Computed properties of BiPTe (P3m1)

This crystal was modelled from BiSbTe (P3m1; itself made from Sb2Te by substitution) by replacing Sb by P.

How was it computed?
The geometry is from PBE+D3(BJ) (GPAW, 550 eV cutoff) under symmetry constraints.

Computing times, on virtual CPUs of a shared server
Method | k-points | One run
PBE+D3(BJ) (GPAW) | 8×8×2 | 1.8 min on 2 CPUs
r2SCAN+D3(BJ) (VASP) | 8×8×2 | not given
One run is the wall time to compute the 9-atom cell from scratch, at fixed geometry with those k-points, plus any analysis of its bands, orbitals and charges, which differs between methods.

The density of states is a broadened average over interpolated bands, and can be 20% or more from the value at the Fermi level itself. The formation energy's elemental references include orthorhombic P.

What does the calculation predict?
Property | PBE+D3(BJ)
Formation energy (eV/atom) | 0.062
Volume per atom (Å³) | 26.85
Density of states at E_F (states/eV per atom) | 0.06

It has no band gap in PBE+D3(BJ).

What is known of its stability?
In PBE+D3(BJ) it is unstable against its elements.

Where are the atoms?
The crystal is trigonal (P3m1). Its primitive cell in JSON:
{"lattice_angstrom": [[3.5345, 0.0, -2.0406], [-3.5345, 0.0, -2.0406], [0.0, 16.7501, 0.0]], "species": ["P", "P", "P", "Te", "Te", "Te", "Bi", "Bi", "Bi"], "fractional": [[0.0, 0.0, 0.6561], [0.0, 0.0, 0.3272], [0.6667, 0.3333, 0.1248], [0.0, 0.0, 0.0244], [0.6667, 0.3333, 0.7801], [0.3333, 0.6667, 0.209], [0.6667, 0.3333, 0.4106], [0.3333, 0.6667, 0.8947], [0.3333, 0.6667, 0.573]]}